Relaxed structures: Al7P2As5

One point defect at a time was put into Al7P2As5: Al vacancy (site 4 of 7); P vacancy (site 1 of 2). The perfect cell has 56 atoms. Its lattice was held, and the atoms relaxed.

A neutral Al vacancy (site 4 of 7) in Al7P2As5 (R3m), 56-atom cell, spin-polarized, relaxed in r2SCAN:
{"group": "R3m", "cell": {"a": 7.945, "c": 68.201}, "sites": [["Al", "3a", 0, 0, 0.0001], ["Al", "3a", 0, 0, 0.285], ["Al", "3a", 0, 0, 0.43], ["Al", "3a", 0, 0, 0.5701], ["Al", "3a", 0, 0, 0.7151], ["Al", "3a", 0, 0, 0.8576], ["Al", "9b", 0.0001, 0.5, 0], ["Al", "9b", 0.0007, 0.5004, 0.4303], ["Al", "9b", 0.1667, 0.3334, 0.9033], ["Al", "9b", 0.1668, 0.3335, 0.0484], ["Al", "9b", 0.1668, 0.3336, 0.6184], ["Al", "9b", 0.1668, 0.3336, 0.1907], ["Al", "9b", 0.1676, 0.3352, 0.4756], ["As", "3a", 0, 0, 0.249], ["As", "3a", 0, 0, 0.394], ["As", "3a", 0, 0, 0.6791], ["As", "3a", 0, 0, 0.8215], ["As", "3a", 0, 0, 0.9641], ["As", "9b", 0, 0.5, 0.679], ["As", "9b", 0.0013, 0.5006, 0.8213], ["As", "9b", 0.1667, 0.3334, 0.2974], ["As", "9b", 0.1669, 0.3338, 0.5824], ["As", "9b", 0.167, 0.334, 0.7274], ["P", "3a", 0, 0, 0.1065], ["P", "3a", 0, 0, 0.5354], ["P", "9b", 0.1667, 0.3334, 0.4408], ["P", "9b", 0.1668, 0.3336, 0.8684]]}

A neutral Al vacancy (site 4 of 7) in Al7P2As5 (R3m), 56-atom cell, spin-polarized, relaxed in PBE:
{"group": "R3m", "cell": {"a": 8.011, "c": 68.679}, "sites": [["Al", "3a", 0, 0, 0.1424], ["Al", "3a", 0, 0, 0.2847], ["Al", "3a", 0, 0, 0.43], ["Al", "3a", 0, 0, 0.5698], ["Al", "3a", 0, 0, 0.715], ["Al", "3a", 0, 0, 0.9999], ["Al", "9b", 0, 0.5, 0.9999], ["Al", "9b", 0.0001, 0.5, 0.4302], ["Al", "9b", 0.0001, 0.5001, 0.2848], ["Al", "9b", 0.0002, 0.5001, 0.715], ["Al", "9b", 0.0004, 0.5002, 0.1427], ["Al", "9b", 0.0018, 0.5009, 0.8579], ["Al", "9b", 0.0024, 0.5012, 0.5695], ["As", "3a", 0, 0, 0.036], ["As", "3a", 0, 0, 0.1785], ["As", "3a", 0, 0, 0.3208], ["As", "3a", 0, 0, 0.6059], ["As", "3a", 0, 0, 0.7511], ["As", "9b", 0.0001, 0.5001, 0.036], ["As", "9b", 0.0005, 0.5002, 0.7511], ["As", "9b", 0.0009, 0.5004, 0.6058], ["As", "9b", 0.1667, 0.3334, 0.6543], ["As", "9b", 0.1676, 0.3352, 0.5121], ["P", "3a", 0, 0, 0.4647], ["P", "3a", 0, 0, 0.8925], ["P", "9b", 0.0003, 0.5001, 0.465], ["P", "9b", 0.0004, 0.5002, 0.8926]]}

A neutral P vacancy (site 1 of 2) in Al7P2As5 (R3m), 56-atom cell, spin-polarized, relaxed in r2SCAN:
{"group": "R3m", "cell": {"a": 7.945, "c": 68.201}, "sites": [["Al", "3a", 0, 0, 0], ["Al", "3a", 0, 0, 0.1355], ["Al", "3a", 0, 0, 0.2852], ["Al", "3a", 0, 0, 0.4302], ["Al", "3a", 0, 0, 0.5688], ["Al", "3a", 0, 0, 0.7168], ["Al", "3a", 0, 0, 0.8572], ["Al", "9b", 0.0003, 0.5002, 0.4318], ["Al", "9b", 0.0009, 0.5004, 0.7156], ["Al", "9b", 0.0011, 0.5005, 0.2848], ["Al", "9b", 0.0029, 0.5014, 0.1428], ["Al", "9b", 0.0047, 0.5023, 0.8563], ["Al", "9b", 0.167, 0.3341, 0.903], ["Al", "9b", 0.1673, 0.3346, 0.3338], ["As", "3a", 0, 0, 0.2491], ["As", "3a", 0, 0, 0.3942], ["As", "3a", 0, 0, 0.6802], ["As", "3a", 0, 0, 0.8213], ["As", "3a", 0, 0, 0.9638], ["As", "9b", 0.001, 0.5005, 0.6794], ["As", "9b", 0.0015, 0.5008, 0.2486], ["As", "9b", 0.0124, 0.5062, 0.82], ["As", "9b", 0.1671, 0.3341, 0.2976], ["As", "9b", 0.1689, 0.3377, 0.7288], ["P", "3a", 0, 0, 0.5335], ["P", "9b", 0.0021, 0.501, 0.1081], ["P", "9b", 0.167, 0.334, 0.8681]]}

A neutral P vacancy (site 1 of 2) in Al7P2As5 (R3m), 56-atom cell, spin-polarized, relaxed in PBE:
{"group": "R3m", "cell": {"a": 8.011, "c": 68.679}, "sites": [["Al", "3a", 0, 0, 0.1428], ["Al", "3a", 0, 0, 0.283], ["Al", "3a", 0, 0, 0.4314], ["Al", "3a", 0, 0, 0.5696], ["Al", "3a", 0, 0, 0.7148], ["Al", "3a", 0, 0, 0.865], ["Al", "3a", 0, 0, 0], ["Al", "9b", 0.0003, 0.5002, 0.568], ["Al", "9b", 0.0008, 0.5004, 0.4305], ["Al", "9b", 0.0014, 0.5007, 0.9995], ["Al", "9b", 0.1672, 0.3343, 0.6177], ["Al", "9b", 0.1672, 0.3345, 0.0486], ["Al", "9b", 0.1683, 0.3366, 0.1905], ["Al", "9b", 0.1691, 0.3382, 0.477], ["As", "3a", 0, 0, 0.0363], ["As", "3a", 0, 0, 0.1787], ["As", "3a", 0, 0, 0.3197], ["As", "3a", 0, 0, 0.6057], ["As", "3a", 0, 0, 0.751], ["As", "9b", 0.0008, 0.5004, 0.0357], ["As", "9b", 0.0047, 0.5023, 0.6044], ["As", "9b", 0.1672, 0.3344, 0.6539], ["As", "9b", 0.1675, 0.3349, 0.0849], ["As", "9b", 0.1735, 0.3469, 0.5134], ["P", "3a", 0, 0, 0.4667], ["P", "9b", 0.0007, 0.5003, 0.4653], ["P", "9b", 0.1677, 0.3355, 0.2251]]}
